LaMnCoP2 (F222)

LaMnCoP2 was derived from LaMnRuP2 (I-4m2) by rearranging the Mn and Ru atoms into a pattern of space group F222, then replacing Ru by Co.

VASP relaxed the cell in PBEsol, with PBE PAW potentials (P, Mn_pv, Co, La), a 500 eV cutoff, Gaussian smearing of 0.1 eV. That geometry also served for r2SCAN (VASP). A copy was also relaxed with the machine-learned potential MACE-MPA-0.

Computing times, on virtual CPUs of a shared Intel Xeon server
Method | k-points | One run
PBEsol (VASP) | 6×6×6 | 2 min on 12 CPUs
r2SCAN (VASP) | 6×6×6 | 9.2 min on 12 CPUs
MACE-MPA-0 | n/a | under 1 s on 1 CPU
One run is the wall time to compute the 15-atom cell from scratch, at fixed geometry with those k-points, plus any analysis of its bands, orbitals and charges, which differs between methods.

The properties listed below are for a state with no moment on Co or Mn. The formation energy's elemental references include antiferromagnetic fcc Mn and orthorhombic P. The density of states is a broadened average over interpolated bands, and can be 20% or more from the value at the Fermi level itself.

Property | Method and value
Formation energy (eV/atom) | PBEsol gives −1.082, MACE-MPA-0 gives −1.012
Volume per atom (Å³) | PBEsol gives 15.46, MACE-MPA-0 gives 15.74
Bulk modulus (GPa) | MACE-MPA-0 gives 96
Density of states within 0.4 eV of E_F (states/eV per atom) | PBEsol gives 0.70, r2SCAN gives 0.64

It has no band gap in PBEsol.

At 0 K, MACE-MPA-0 finds no imaginary vibration in a supercell of 60 atoms.

The crystal is orthorhombic (F222). Its primitive cell in fractional coordinates:
a, b, c = 5.35, 6.034, 8.451 Å; α, β, γ = 81.93°, 71.54°, 63.68°
P 0.9802 0.7063 0.3333
P 0.3119 0.7059 0.6665
P 0.6489 0.7059 0.0001
P 0.351 0.2941 0.0001
P 0.6865 0.2937 0.3333
P 0.0216 0.2941 0.6665
Mn 0.9158 0.5 0.1685
Mn 0.2509 0.5 0.4982
Mn 0.0833 0.5 0.8333
Co 0.5833 0.5 0.8333
Co 0.4176 0.5 0.1649
Co 0.7491 0.5 0.5018
La 0.0006 0 0.9987
La 0.3333 0 0.3333
La 0.666 0 0.6679